Relaxed structures: Sc3Al2AgSe8

In Sc3Al2AgSe8, every Al atom was replaced by Y, In, Lu or Bi. Each began in the structure of Sc3Al2AgSe8, and the atoms and the lattice relaxed within its symmetry.

Sc3Al2AgSe8 (R3m), relaxed in BEEF-vdW (VASP):
{"group": "R3m", "cell": {"a": 7.868, "c": 19.365}, "sites": [["Ag", "3a", 0, 0, 0.9997], ["Al", "3a", 0, 0, 0.2506], ["Al", "3a", 0, 0, 0.6343], ["Sc", "9b", 0.1732, 0.3463, 0.4564], ["Se", "3a", 0, 0, 0.3777], ["Se", "3a", 0, 0, 0.8655], ["Se", "9b", 0.0304, 0.5152, 0.3743], ["Se", "9b", 0.1744, 0.3489, 0.2101]]}

Sc3Al2AgSe8 (R3m), relaxed in r2SCAN+D3(BJ)-ATM+SOC (our DFT code):
{"group": "R3m", "cell": {"a": 7.741, "c": 19.068}, "sites": [["Ag", "3a", 0, 0, 0.9997], ["Al", "3a", 0, 0, 0.2506], ["Al", "3a", 0, 0, 0.6337], ["Sc", "9b", 0.1727, 0.3453, 0.4565], ["Se", "3a", 0, 0, 0.3775], ["Se", "3a", 0, 0, 0.8665], ["Se", "9b", 0.0281, 0.5141, 0.3738], ["Se", "9b", 0.1743, 0.3485, 0.2104]]}

Y2Sc3AgSe8 (R3m), relaxed in PBEsol (our DFT code):
{"group": "R3m", "cell": {"a": 7.945, "c": 19.968}, "sites": [["Ag", "3a", 0, 0, 0.9964], ["Sc", "9b", 0.1747, 0.3493, 0.4564], ["Se", "3a", 0, 0, 0.3897], ["Se", "3a", 0, 0, 0.8663], ["Se", "9b", 0.0139, 0.5069, 0.3818], ["Se", "9b", 0.1785, 0.357, 0.2001], ["Y", "3a", 0, 0, 0.2542], ["Y", "3a", 0, 0, 0.6286]]}

Y2Sc3AgSe8 (R3m), relaxed in r2SCAN (our DFT code):
{"group": "R3m", "cell": {"a": 8.046, "c": 20.166}, "sites": [["Ag", "3a", 0, 0, 0.9966], ["Sc", "9b", 0.1743, 0.3486, 0.4564], ["Se", "3a", 0, 0, 0.3886], ["Se", "3a", 0, 0, 0.8653], ["Se", "9b", 0.0165, 0.5082, 0.3822], ["Se", "9b", 0.1787, 0.3574, 0.2006], ["Y", "3a", 0, 0, 0.2531], ["Y", "3a", 0, 0, 0.6288]]}

Y2Sc3AgSe8 (R3m), relaxed in BEEF-vdW (VASP):
{"group": "R3m", "cell": {"a": 8.133, "c": 20.346}, "sites": [["Ag", "3a", 0, 0, 0.9965], ["Sc", "9b", 0.1745, 0.349, 0.4563], ["Se", "3a", 0, 0, 0.3881], ["Se", "3a", 0, 0, 0.8643], ["Se", "9b", 0.0189, 0.5095, 0.3825], ["Se", "9b", 0.1787, 0.3574, 0.2011], ["Y", "3a", 0, 0, 0.2527], ["Y", "3a", 0, 0, 0.6288]]}

Sc3In2AgSe8 (R3m), relaxed in PBEsol (our DFT code):
{"group": "R3m", "cell": {"a": 7.88, "c": 19.515}, "sites": [["Ag", "3a", 0, 0, 0.993], ["In", "3a", 0, 0, 0.2477], ["In", "3a", 0, 0, 0.6362], ["Sc", "9b", 0.1736, 0.3473, 0.4553], ["Se", "3a", 0, 0, 0.3824], ["Se", "3a", 0, 0, 0.8638], ["Se", "9b", 0.0079, 0.5039, 0.3815], ["Se", "9b", 0.1822, 0.3644, 0.2054]]}

Sc3In2AgSe8 (R3m), relaxed in r2SCAN (our DFT code):
{"group": "R3m", "cell": {"a": 7.962, "c": 19.665}, "sites": [["Ag", "3a", 0, 0, 0.9951], ["In", "3a", 0, 0, 0.2493], ["In", "3a", 0, 0, 0.6337], ["Sc", "9b", 0.1742, 0.3485, 0.4557], ["Se", "3a", 0, 0, 0.3831], ["Se", "3a", 0, 0, 0.8643], ["Se", "9b", 0.0143, 0.5071, 0.3805], ["Se", "9b", 0.18, 0.3599, 0.2053]]}

Sc3In2AgSe8 (R3m), relaxed in BEEF-vdW (VASP):
{"group": "R3m", "cell": {"a": 8.075, "c": 19.96}, "sites": [["Ag", "3a", 0, 0, 0.9946], ["In", "3a", 0, 0, 0.2491], ["In", "3a", 0, 0, 0.6342], ["Sc", "9b", 0.1747, 0.3493, 0.4556], ["Se", "3a", 0, 0, 0.3837], ["Se", "3a", 0, 0, 0.8633], ["Se", "9b", 0.015, 0.5075, 0.3816], ["Se", "9b", 0.1808, 0.3616, 0.2045]]}

Lu2Sc3AgSe8 (R3m), relaxed in PBEsol (our DFT code):
{"group": "R3m", "cell": {"a": 7.926, "c": 19.668}, "sites": [["Ag", "3a", 0, 0, 0.9977], ["Lu", "3a", 0, 0, 0.2523], ["Lu", "3a", 0, 0, 0.629], ["Sc", "9b", 0.1745, 0.349, 0.4563], ["Se", "3a", 0, 0, 0.3872], ["Se", "3a", 0, 0, 0.8665], ["Se", "9b", 0.0162, 0.5081, 0.3803], ["Se", "9b", 0.1785, 0.3571, 0.2024]]}

Lu2Sc3AgSe8 (R3m), relaxed in r2SCAN (our DFT code):
{"group": "R3m", "cell": {"a": 8.016, "c": 19.856}, "sites": [["Ag", "3a", 0, 0, 0.9979], ["Lu", "3a", 0, 0, 0.2517], ["Lu", "3a", 0, 0, 0.629], ["Sc", "9b", 0.1742, 0.3485, 0.4564], ["Se", "3a", 0, 0, 0.3863], ["Se", "3a", 0, 0, 0.8656], ["Se", "9b", 0.0189, 0.5094, 0.3806], ["Se", "9b", 0.1784, 0.3567, 0.2029]]}

Lu2Sc3AgSe8 (R3m), relaxed in BEEF-vdW (VASP):
{"group": "R3m", "cell": {"a": 8.11, "c": 20.108}, "sites": [["Ag", "3a", 0, 0, 0.9975], ["Lu", "3a", 0, 0, 0.2516], ["Lu", "3a", 0, 0, 0.6292], ["Sc", "9b", 0.1745, 0.349, 0.4562], ["Se", "3a", 0, 0, 0.3863], ["Se", "3a", 0, 0, 0.8646], ["Se", "9b", 0.0207, 0.5103, 0.3812], ["Se", "9b", 0.1785, 0.3569, 0.2029]]}

Sc3Bi2AgSe8 (R3m), relaxed in PBEsol (our DFT code):
{"group": "R3m", "cell": {"a": 7.916, "c": 20.627}, "sites": [["Ag", "3a", 0, 0, 0.9899], ["Bi", "3a", 0, 0, 0.2538], ["Bi", "3a", 0, 0, 0.6347], ["Sc", "9b", 0.1745, 0.3491, 0.4561], ["Se", "3a", 0, 0, 0.3959], ["Se", "3a", 0, 0, 0.8645], ["Se", "9b", 0.0057, 0.5028, 0.3838], ["Se", "9b", 0.18, 0.36, 0.1972]]}

Sc3Bi2AgSe8 (R3m), relaxed in r2SCAN (our DFT code):
{"group": "R3m", "cell": {"a": 7.997, "c": 20.918}, "sites": [["Ag", "3a", 0, 0, 0.9889], ["Bi", "3a", 0, 0, 0.2527], ["Bi", "3a", 0, 0, 0.6361], ["Sc", "9b", 0.1734, 0.3467, 0.4565], ["Se", "3a", 0, 0, 0.396], ["Se", "3a", 0, 0, 0.8631], ["Se", "9b", 0.0094, 0.5047, 0.3837], ["Se", "9b", 0.1786, 0.3572, 0.1975]]}

Sc3Bi2AgSe8 (R3m), relaxed in BEEF-vdW (VASP):
{"group": "R3m", "cell": {"a": 8.099, "c": 21.201}, "sites": [["Ag", "3a", 0, 0, 0.9878], ["Bi", "3a", 0, 0, 0.2521], ["Bi", "3a", 0, 0, 0.6367], ["Sc", "9b", 0.1735, 0.347, 0.4563], ["Se", "3a", 0, 0, 0.396], ["Se", "3a", 0, 0, 0.8618], ["Se", "9b", 0.0102, 0.5051, 0.3848], ["Se", "9b", 0.1794, 0.3589, 0.1974]]}

Sc3Bi2AgSe8 (R3m), relaxed in r2SCAN+D3(BJ)-ATM+SOC (our DFT code):
{"group": "R3m", "cell": {"a": 7.95, "c": 20.912}, "sites": [["Ag", "3a", 0, 0, 0.9881], ["Bi", "3a", 0, 0, 0.2528], ["Bi", "3a", 0, 0, 0.6368], ["Sc", "9b", 0.1732, 0.3465, 0.4566], ["Se", "3a", 0, 0, 0.3965], ["Se", "3a", 0, 0, 0.8632], ["Se", "9b", 0.0072, 0.5036, 0.3838], ["Se", "9b", 0.1788, 0.3575, 0.1971]]}
